Relaxed structures: W4Ag

In W4Ag, one Ag atom in 5 was replaced by In or Au. All runs used one cell of 25 atoms, in which the atoms and the lattice relaxed.

In substituting for Ag in W4Ag (I4/mmm), 1 in 5, relaxed in PBEsol (VASP):
{"group": "I4/m", "cell": {"a": 7.21, "c": 15.499}, "sites": [["Ag", "8h", 0.1006, 0.2993, 0.5], ["In", "2a", 0, 0, 0], ["W", "4e", 0, 0, 0.1966], ["W", "4e", 0, 0, 0.3931], ["W", "16i", 0.0996, 0.3001, 0.3027], ["W", "16i", 0.1014, 0.3046, 0.1075]]}

Au substituting for Ag in W4Ag (I4/mmm), 1 in 5, relaxed in PBEsol (VASP):
{"group": "I4/m", "cell": {"a": 7.212, "c": 15.371}, "sites": [["Ag", "8h", 0.097, 0.2975, 0.5], ["Au", "2a", 0, 0, 0], ["W", "4e", 0, 0, 0.1968], ["W", "4e", 0, 0, 0.3926], ["W", "16i", 0.0991, 0.2992, 0.106], ["W", "16i", 0.1007, 0.2999, 0.303]]}
